Relaxed structures: MnTiO2Br2

Biaxial strain was applied to MnTiO2Br2 in the (001) plane. Positive strain is tensile. Indices refer to the conventional cell of the ordered crystal (Pmm2). The atoms and the rest of the lattice relaxed, so that the only stress is the imposed one.

MnTiO2Br2 (Pmm2), spin-polarized, unstable to distortion according to a learned potential, relaxed in rev-vdW-DF2 (VASP):
{"group": "Pmm2", "cell": {"a": 3.443, "b": 3.786, "c": 8.586}, "sites": [["Br", "1a", 0, 0, 0.6739], ["Br", "1d", 0.5, 0.5, 0.3395], ["Mn", "1b", 0, 0.5, 0.1273], ["O", "1a", 0, 0, 0.0203], ["O", "1d", 0.5, 0.5, 0.9377], ["Ti", "1c", 0.5, 0, 0.9012]]}

MnTiO2Br2 (Pmm2), -1% biaxial strain in the (001) plane, spin-polarized, relaxed in rev-vdW-DF2 (VASP):
{"group": "Pmm2", "cell": {"a": 3.408, "b": 3.748, "c": 8.658}, "sites": [["Br", "1a", 0, 0, 0.6738], ["Br", "1d", 0.5, 0.5, 0.3402], ["Mn", "1b", 0, 0.5, 0.1287], ["O", "1a", 0, 0, 0.0204], ["O", "1d", 0.5, 0.5, 0.9373], ["Ti", "1c", 0.5, 0, 0.8996]]}

MnTiO2Br2 (Pmm2), +1% biaxial strain in the (001) plane, spin-polarized, relaxed in rev-vdW-DF2 (VASP):
{"group": "Pmm2", "cell": {"a": 3.477, "b": 3.824, "c": 8.508}, "sites": [["Br", "1a", 0, 0, 0.6737], ["Br", "1d", 0.5, 0.5, 0.339], ["Mn", "1b", 0, 0.5, 0.1259], ["O", "1a", 0, 0, 0.0203], ["O", "1d", 0.5, 0.5, 0.9383], ["Ti", "1c", 0.5, 0, 0.9028]]}

MnTiO2Br2 (Pmm2), +2% biaxial strain in the (001) plane, spin-polarized, relaxed in rev-vdW-DF2 (VASP):
{"group": "Pmm2", "cell": {"a": 3.512, "b": 3.862, "c": 8.437}, "sites": [["Br", "1a", 0, 0, 0.6738], ["Br", "1d", 0.5, 0.5, 0.3382], ["Mn", "1b", 0, 0.5, 0.1243], ["O", "1a", 0, 0, 0.0203], ["O", "1d", 0.5, 0.5, 0.939], ["Ti", "1c", 0.5, 0, 0.9044]]}

MnTiO2Br2 (Pmm2), +2% biaxial strain in the (001) plane, other dimensions held, spin-polarized, relaxed in rev-vdW-DF2 (VASP):
{"group": "Pmm2", "cell": {"a": 3.512, "b": 3.862, "c": 8.586}, "sites": [["Br", "1a", 0, 0, 0.6786], ["Br", "1d", 0.5, 0.5, 0.3333], ["Mn", "1b", 0, 0.5, 0.1227], ["O", "1a", 0, 0, 0.0197], ["O", "1d", 0.5, 0.5, 0.94], ["Ti", "1c", 0.5, 0, 0.9057]]}
